Ta2PtNiCu2Al2 (P-4m2)

Ta2PtNiCu2Al2 was built from Ti2PtNiCu2Al2 (P-4m2) by replacing Ti by Ta.

How was it computed?
Structure relaxed by r2SCAN in our DFT code. Relaxed separately: the hybrid HSE06 (our DFT code), PBEsol (our DFT code) and BEEF-vdW (VASP).

Computing times, on virtual CPUs of a shared AMD EPYC server
Method | k-points | One run
r2SCAN (our DFT code) | 10×10×7 | 2.1 min on 1 CPU
PBEsol (our DFT code) | 10×10×7 | 77 s on 1 CPU
BEEF-vdW (VASP) | 10×10×7 | not given
r2SCAN (our DFT code, second run) | 10×10×7 | 93 s on 1 CPU
HSE06 (our DFT code) | 8×8×6 | 2.8 min on 6 CPUs
One run is the wall time to compute the 8-atom cell from scratch, at fixed geometry with those k-points, plus any analysis of its bands, orbitals and charges, which differs between methods.

The properties listed below are for a state with no moment on Ni. HSE06 tends to make a metal's bands too wide and its moments too large, so a GGA is often nearer to measurement. BEEF-vdW is a GGA with nonlocal correlation for dispersion forces, fitted with surface chemistry in mind. The density of states is a broadened average over interpolated bands, and can be 20% or more from the value at the Fermi level itself.

Where are the atoms?
data_Ta2PtNiCu2Al2
_symmetry_space_group_name_H-M 'P-4m2'
_symmetry_Int_Tables_number 115
_cell_length_a 4.262
_cell_length_b 4.262
_cell_length_c 6.253
_cell_angle_alpha 90
_cell_angle_beta 90
_cell_angle_gamma 90
loop_
_atom_site_label
_atom_site_fract_x
_atom_site_fract_y
_atom_site_fract_z
Al1 0.5 0 0.2421
Ta1 0 0.5 0.2353
Ni1 0 0 0
Cu1 0.5 0.5 0
Cu2 0 0 0.5
Pt1 0.5 0.5 0.5

What is known of its stability?
At 0 K, PBEsol finds no imaginary vibration at the zone centre.

What does the calculation predict?
Property | r2SCAN | HSE06 | PBEsol | BEEF-vdW
Formation energy (eV/atom) | −0.364 | −0.394 | −0.341 | −0.310
Volume per atom (Å³) | 14.20 | 14.25 | 14.06 | 14.64
Bulk modulus (GPa) | 199 | 195 | 198 | n/a
Density of states at E_F (states/eV per atom) | 0.39 | 0.27 | 0.45 | 0.46
Shear modulus (GPa) | 49 | 57 | 47 | n/a
Debye temperature from elasticity (K) | 286 | 307 | 278 | n/a
Highest phonon at Γ (cm⁻¹) | n/a | 311 | 310 | n/a

It has no band gap in r2SCAN. It has none in HSE06 either. The machine-learned potential SevenNet-l3i5 has no result, as it relaxes the crystal to another structure. The force field EAM has no result, as it relaxes the crystal to another structure.